Relaxed structures: SnSi3CGe3

Films of SnSi3CGe3 with (010) faces were cut to different thicknesses. Each has the bulk's composition, and bare surfaces. Indices refer to the conventional cell of the ordered crystal (Cm). The in-plane lattice was held at the bulk's, and all atoms relaxed.

The (010) surface of SnSi3CGe3 (Cm), 5.8 Å film, relaxed in PBEsol (GPAW):
24
Lattice="6.6343 0 0 -2.1176 12.3793 0 0 0 16.8351" pbc="T T F"
Ge 3.103 2.606 6.075
Ge 3.758 11.934 6.092
Ge -0.547 8.636 6.166
C 0.522 5.087 6.732
Sn 1.127 12.36 6.791
Si -0.781 6.288 6.987
Si 3.994 9.637 6.98
Si 1.068 3.422 7.103
Ge 6.25 1.728 8.418
Si 3.922 2.507 8.418
Ge 4.273 5.03 8.418
Sn 1.771 5.999 8.418
Ge 2.306 8.681 8.418
Si 0.015 9.472 8.418
C -0.015 11.386 8.418
Si -1.867 11.663 8.418
Si 1.068 3.422 9.732
Si -0.781 6.288 9.849
Si 3.994 9.637 9.855
Sn 1.127 12.36 10.044
C 0.522 5.087 10.103
Ge -0.547 8.636 10.669
Ge 3.758 11.934 10.744
Ge 3.103 2.606 10.76

The (010) surface of SnSi3CGe3 (Cm), 9.6 Å film, relaxed in PBEsol (GPAW):
40
Lattice="6.6343 0 0 -2.1176 12.3793 0 0 0 20.6703" pbc="T T F"
Ge 3.285 2.586 5.998
Ge -0.647 8.588 6.107
Ge 3.653 11.699 6.167
C 0.8 5.214 6.848
Sn 3.262 0.055 6.931
Si 1.248 3.488 6.943
Si 3.878 9.417 6.857
Si -0.616 6.293 6.954
Si 4.28 2.818 8.266
Ge 2.159 8.666 8.337
Si -0.09 9.571 8.334
Ge -0.04 2.17 8.426
Ge 4.447 5.217 8.39
Si -1.933 12.14 8.362
Sn 1.946 6.052 8.519
C -0.164 11.46 8.467
Ge 3.108 2.404 10.335
Si 0.925 3.382 10.335
C 0.863 5.276 10.335
Si -0.873 6.005 10.335
Ge -0.927 8.459 10.335
Si 3.413 9.158 10.335
Ge 3.459 11.532 10.335
Sn 0.846 12.165 10.335
Ge -0.04 2.17 12.244
Sn 1.946 6.052 12.151
C -0.164 11.46 12.203
Ge 4.447 5.217 12.281
Ge 2.159 8.666 12.334
Si -0.09 9.571 12.336
Si -1.933 12.14 12.308
Si 4.28 2.818 12.404
Sn 3.262 0.055 13.74
Si 1.248 3.488 13.728
Si -0.616 6.293 13.716
C 0.8 5.214 13.822
Si 3.878 9.417 13.813
Ge 3.653 11.699 14.503
Ge -0.647 8.588 14.564
Ge 3.285 2.586 14.672
